Relaxed structures: Ti2GeSi3

In Ti2GeSi3, every Ti atom was replaced by Mo, Ta or W. Each began in the structure of Ti2GeSi3, and the atoms and the lattice relaxed within its symmetry.

Mo2GeSi3 (C2), relaxed in PBEsol:
{"group": "C2", "cell": {"a": 4.621, "b": 8.066, "c": 4.956, "beta": 117.67}, "sites": [["Ge", "2b", 0, 0.9138, 0.5], ["Mo", "2a", 0, 0.5025, 0], ["Mo", "2b", 0, 0.2504, 0.5], ["Si", "2a", 0, 0.1631, 0], ["Si", "2a", 0, 0.8339, 0], ["Si", "2b", 0, 0.5863, 0.5]]}

Ta2GeSi3 (C2), relaxed in r2SCAN:
{"group": "C2", "cell": {"a": 4.813, "b": 8.627, "c": 4.951, "beta": 119.06}, "sites": [["Ge", "2b", 0, 0.5982, 0.5], ["Si", "2a", 0, 0.1507, 0], ["Si", "2a", 0, 0.8521, 0], ["Si", "2b", 0, 0.9001, 0.5], ["Ta", "2a", 0, 0.4976, 0], ["Ta", "2b", 0, 0.2514, 0.5]]}

W2GeSi3 (C2), relaxed in PBEsol:
{"group": "C2", "cell": {"a": 4.606, "b": 7.962, "c": 5.043, "beta": 117.03}, "sites": [["Ge", "2b", 0, 0.9132, 0.5], ["Si", "2a", 0, 0.1641, 0], ["Si", "2a", 0, 0.8349, 0], ["Si", "2b", 0, 0.5855, 0.5], ["W", "2a", 0, 0.5026, 0], ["W", "2b", 0, 0.2497, 0.5]]}

Mo2GeSi3 (C2), held on the lattice of Ti2GeSi3, relaxed in r2SCAN:
{"group": "C2", "cell": {"a": 4.839, "b": 8.333, "c": 4.925, "beta": 119.36}, "sites": [["Ge", "2b", 0, 0.5871, 0.5], ["Mo", "2a", 0, 0.4957, 0], ["Mo", "2b", 0, 0.2482, 0.5], ["Si", "2a", 0, 0.167, 0], ["Si", "2a", 0, 0.8378, 0], ["Si", "2b", 0, 0.9142, 0.5]]}

Mo2GeSi3 (C2), held on the lattice of Ti2GeSi3, relaxed in PBEsol:
{"group": "C2", "cell": {"a": 4.816, "b": 8.27, "c": 4.911, "beta": 119.33}, "sites": [["Ge", "2b", 0, 0.5865, 0.5], ["Mo", "2a", 0, 0.4962, 0], ["Mo", "2b", 0, 0.2485, 0.5], ["Si", "2a", 0, 0.1671, 0], ["Si", "2a", 0, 0.837, 0], ["Si", "2b", 0, 0.9147, 0.5]]}
